Relaxed structures: Ba2MgAu4Zn3

One point defect at a time was put into Ba2MgAu4Zn3: Zn vacancy (4-fold site); Ba vacancy; Au vacancy (site 3 of 3). The perfect cell has 30 atoms. Its lattice was held, and the atoms relaxed.

Ba2MgAu4Zn3 (P-4m2), relaxed in r2SCAN:
{"group": "P-4m2", "cell": {"a": 4.683, "c": 10.619}, "sites": [["Au", "1c", 0.5, 0.5, 0.5], ["Au", "1d", 0, 0, 0.5], ["Au", "2g", 0, 0.5, 0.1328], ["Ba", "2g", 0, 0.5, 0.7366], ["Mg", "1a", 0, 0, 0], ["Zn", "1b", 0.5, 0.5, 0], ["Zn", "2g", 0, 0.5, 0.3833]]}

Ba2MgAu4Zn3 (P-4m2), relaxed in PBEsol:
{"group": "P-4m2", "cell": {"a": 4.61, "c": 10.605}, "sites": [["Au", "1c", 0.5, 0.5, 0.5], ["Au", "1d", 0, 0, 0.5], ["Au", "2g", 0, 0.5, 0.1351], ["Ba", "2g", 0, 0.5, 0.7366], ["Mg", "1a", 0, 0, 0], ["Zn", "1b", 0.5, 0.5, 0], ["Zn", "2g", 0, 0.5, 0.3822]]}

Ba2MgAu4Zn3 (P-4m2), relaxed in r2SCAN+D3(BJ):
{"group": "P-4m2", "cell": {"a": 4.645, "c": 10.551}, "sites": [["Au", "1c", 0.5, 0.5, 0.5], ["Au", "1d", 0, 0, 0.5], ["Au", "2g", 0, 0.5, 0.1332], ["Ba", "2g", 0, 0.5, 0.7375], ["Mg", "1a", 0, 0, 0], ["Zn", "1b", 0.5, 0.5, 0], ["Zn", "2g", 0, 0.5, 0.3827]]}

A neutral Zn vacancy (4-fold site) in Ba2MgAu4Zn3 (P-4m2), 30-atom cell, relaxed in r2SCAN:
{"group": "C222", "cell": {"a": 6.622, "b": 19.867, "c": 10.619}, "sites": [["Au", "2c", 0, 0.5, 0.5], ["Au", "2d", 0, 0, 0.5], ["Au", "4h", 0, 0.1656, 0.5], ["Au", "4h", 0, 0.3337, 0.5], ["Au", "4k", 0.25, 0.25, 0.137], ["Au", "8l", 0.2336, 0.0894, 0.8622], ["Ba", "4k", 0.25, 0.25, 0.7339], ["Ba", "8l", 0.243, 0.4182, 0.2592], ["Mg", "2a", 0, 0, 0], ["Mg", "4g", 0, 0.3319, 0], ["Zn", "4g", 0, 0.1706, 0], ["Zn", "4k", 0.25, 0.25, 0.3855], ["Zn", "8l", 0.2485, 0.0829, 0.614]]}

A neutral Zn vacancy (4-fold site) in Ba2MgAu4Zn3 (P-4m2), 30-atom cell, relaxed in PBEsol:
{"group": "C222", "cell": {"a": 6.519, "b": 19.557, "c": 10.605}, "sites": [["Au", "2c", 0, 0.5, 0.5], ["Au", "2d", 0, 0, 0.5], ["Au", "4h", 0, 0.1665, 0.5], ["Au", "4h", 0, 0.3332, 0.5], ["Au", "4k", 0.25, 0.25, 0.1376], ["Au", "8l", 0.2341, 0.0888, 0.8601], ["Ba", "4k", 0.25, 0.25, 0.7351], ["Ba", "8l", 0.244, 0.4183, 0.2602], ["Mg", "2a", 0, 0, 0], ["Mg", "4g", 0, 0.3333, 0], ["Zn", "4g", 0, 0.1701, 0], ["Zn", "4k", 0.25, 0.25, 0.383], ["Zn", "8l", 0.2487, 0.0833, 0.6149]]}

A neutral Zn vacancy (4-fold site) in Ba2MgAu4Zn3 (P-4m2), 30-atom cell, relaxed in r2SCAN+D3(BJ):
{"group": "C222", "cell": {"a": 6.569, "b": 19.707, "c": 10.551}, "sites": [["Au", "2c", 0, 0.5, 0.5], ["Au", "2d", 0, 0, 0.5], ["Au", "4h", 0, 0.1655, 0.5], ["Au", "4h", 0, 0.3336, 0.5], ["Au", "4k", 0.25, 0.25, 0.1372], ["Au", "8l", 0.2357, 0.0887, 0.8629], ["Ba", "4k", 0.25, 0.25, 0.7349], ["Ba", "8l", 0.2427, 0.4185, 0.2578], ["Mg", "2a", 0, 0, 0], ["Mg", "4g", 0, 0.3319, 0], ["Zn", "4g", 0, 0.1704, 0], ["Zn", "4k", 0.25, 0.25, 0.3849], ["Zn", "8l", 0.2488, 0.0829, 0.6148]]}

A neutral Ba vacancy in Ba2MgAu4Zn3 (P-4m2), 30-atom cell, relaxed in r2SCAN:
29
Lattice="4.6828 4.6828 0 -4.6828 9.3656 0 0 0 10.619" pbc="T T T"
Zn 2.302 2.318 0.039
Zn -2.341 7.024 0.004
Zn 2.381 7.047 0.039
Mg 0.054 0.192 0.158
Mg -0.054 4.491 0.158
Au 2.341 4.683 1.361
Au -2.259 9.329 1.44
Au 2.259 9.402 1.44
Ba 0.029 7.006 2.803
Ba -0.029 11.725 2.803
Zn 2.341 4.683 3.958
Zn -2.295 4.639 4.064
Zn -2.387 9.41 4.064
Au -0.046 0.092 5.264
Au 2.252 2.386 5.268
Au 0.046 4.59 5.264
Au -2.341 7.024 5.294
Au 2.431 6.979 5.268
Au 0 9.366 5.299
Zn 0.053 6.97 6.492
Zn -0.053 11.761 6.492
Zn 0 2.341 6.579
Ba -2.343 4.695 7.791
Ba -2.34 9.353 7.791
Ba 2.341 4.683 7.881
Au 0 2.341 9.177
Au -0.003 6.953 9.238
Au 0.003 11.778 9.238
Mg 0 9.366 10.582

A neutral Ba vacancy in Ba2MgAu4Zn3 (P-4m2), 30-atom cell, relaxed in PBEsol:
29
Lattice="4.6095 4.6095 0 -4.6095 9.2191 0 0 0 10.6049" pbc="T T T"
Zn -2.305 6.914 0.005
Zn 2.319 6.952 0.029
Zn -2.319 11.486 0.029
Mg 0.082 0.147 0.135
Mg -0.082 4.463 0.135
Au 2.305 4.61 1.319
Au -2.214 9.182 1.486
Au 2.214 9.256 1.486
Ba 0.016 6.903 2.808
Ba -0.016 11.536 2.808
Zn 2.305 4.61 3.87
Zn -2.24 4.544 4.084
Zn -2.369 9.284 4.084
Au 2.238 2.393 5.273
Au 0.087 4.54 5.271
Au 4.522 4.679 5.271
Au 2.371 6.826 5.273
Au -2.305 6.914 5.288
Au 0 9.219 5.293
Zn 0.04 6.872 6.511
Zn -0.04 11.566 6.511
Zn 0 2.305 6.573
Ba -2.304 4.612 7.766
Ba -2.305 9.217 7.766
Ba 2.305 4.61 7.9
Au 0 2.305 9.156
Au -0.017 6.851 9.19
Au 0.017 11.588 9.19
Mg 0 9.219 10.562

A neutral Ba vacancy in Ba2MgAu4Zn3 (P-4m2), 30-atom cell, relaxed in r2SCAN+D3(BJ):
29
Lattice="4.6451 4.6451 0 -4.6451 9.2902 0 0 0 10.5508" pbc="T T T"
Zn 2.283 2.298 0.043
Zn -2.323 6.968 0.004
Zn 2.362 6.992 0.043
Mg 0.056 0.192 0.161
Mg -0.056 4.453 0.161
Au 2.323 4.645 1.347
Au -2.241 9.258 1.434
Au 2.241 9.322 1.434
Ba 0.027 6.948 2.771
Ba -0.027 11.632 2.771
Zn 2.323 4.645 3.913
Zn -2.277 4.601 4.03
Zn -2.368 9.334 4.03
Au 2.234 2.37 5.227
Au 0.049 4.555 5.224
Au 4.597 4.735 5.224
Au 2.411 6.92 5.227
Au -2.323 6.968 5.261
Au 0 9.29 5.267
Zn 0 2.323 6.543
Zn 0.054 6.913 6.465
Zn -0.054 11.667 6.465
Ba 2.323 4.645 7.843
Ba -2.325 4.657 7.754
Ba -2.32 9.279 7.754
Au 0 2.323 9.116
Au 0 6.892 9.179
Au 0 11.689 9.179
Mg 0 9.29 10.509

A neutral Au vacancy (site 3 of 3) in Ba2MgAu4Zn3 (P-4m2), 30-atom cell, relaxed in r2SCAN:
29
Lattice="4.6828 4.6828 0 -4.6828 9.3656 0 0 0 10.619" pbc="T T T"
Mg -0.019 0.116 0.002
Mg 0.019 4.567 0.002
Zn 2.245 7.002 0.096
Zn -2.245 11.729 0.096
Au -2.324 4.66 1.386
Au 2.341 4.683 1.398
Au -2.359 9.388 1.386
Ba 0 2.341 2.827
Ba -0.034 7.018 2.78
Ba 0.034 11.713 2.78
Zn 2.341 4.683 4.054
Zn -2.324 9.358 4.058
Zn 2.324 9.373 4.058
Au -0.011 4.765 5.289
Au -2.341 7.024 5.338
Au 2.248 7.029 5.302
Au 0 9.366 5.328
Au -2.248 11.702 5.302
Au 0.011 13.966 5.289
Zn 0 2.341 6.316
Zn -0.043 7.052 6.62
Zn 0.043 11.679 6.62
Ba 2.341 4.683 7.772
Ba 2.348 9.335 7.834
Ba -2.348 9.397 7.834
Au -0.005 6.962 9.25
Au 0.005 11.769 9.25
Zn -2.341 7.024 10.611
Mg 0 9.366 10.602

A neutral Au vacancy (site 3 of 3) in Ba2MgAu4Zn3 (P-4m2), 30-atom cell, relaxed in PBEsol:
29
Lattice="4.6095 4.6095 0 -4.6095 9.2191 0 0 0 10.6049" pbc="T T T"
Zn 2.25 6.879 0.076
Zn -2.25 11.559 0.076
Au -2.272 4.588 1.382
Au -2.338 9.241 1.382
Au 2.305 4.61 1.46
Ba -0.018 6.888 2.742
Ba 0.018 11.55 2.742
Ba 0 2.305 2.865
Zn -2.27 9.194 4.008
Zn 2.27 9.245 4.008
Zn 2.305 4.61 4.097
Au -0.045 4.712 5.291
Au -2.305 6.914 5.322
Au 2.189 6.956 5.301
Au 0 9.219 5.318
Au -2.189 11.482 5.301
Au 0.045 13.727 5.291
Zn 0 2.305 6.315
Zn -0.056 6.954 6.651
Zn 0.056 11.484 6.651
Ba 2.305 4.61 7.729
Ba -2.306 9.246 7.842
Ba 2.306 9.192 7.842
Au 0.01 6.818 9.252
Au -0.01 11.62 9.252
Mg -0.045 0.235 10.564
Mg 0.045 4.375 10.564
Zn -2.305 6.914 10.596
Mg 0 9.219 10.584

A neutral Au vacancy (site 3 of 3) in Ba2MgAu4Zn3 (P-4m2), 30-atom cell, relaxed in r2SCAN+D3(BJ):
29
Lattice="4.6451 4.6451 0 -4.6451 9.2902 0 0 0 10.5508" pbc="T T T"
Zn 2.286 6.939 0.067
Zn -2.286 11.642 0.067
Au -2.296 4.622 1.363
Au 2.323 4.645 1.412
Au -2.349 9.313 1.363
Ba -0.016 6.942 2.725
Ba 0.016 11.638 2.725
Ba 0 2.323 2.836
Zn -2.292 9.27 4.003
Zn 2.292 9.311 4.003
Zn 2.323 4.645 4.059
Au -0.033 4.729 5.266
Au -2.323 6.968 5.297
Au 2.226 6.996 5.275
Au 0 9.29 5.291
Au -2.226 11.584 5.275
Au 0.033 13.851 5.266
Zn 0 2.323 6.315
Zn -0.048 7 6.6
Zn 0.048 11.58 6.6
Ba 2.323 4.645 7.724
Ba -2.328 9.32 7.807
Ba 2.328 9.26 7.807
Au 0.013 6.875 9.217
Au -0.013 11.705 9.217
Mg -0.034 0.217 10.522
Mg 0.034 4.428 10.522
Zn -2.323 6.968 10.537
Mg 0 9.29 10.528
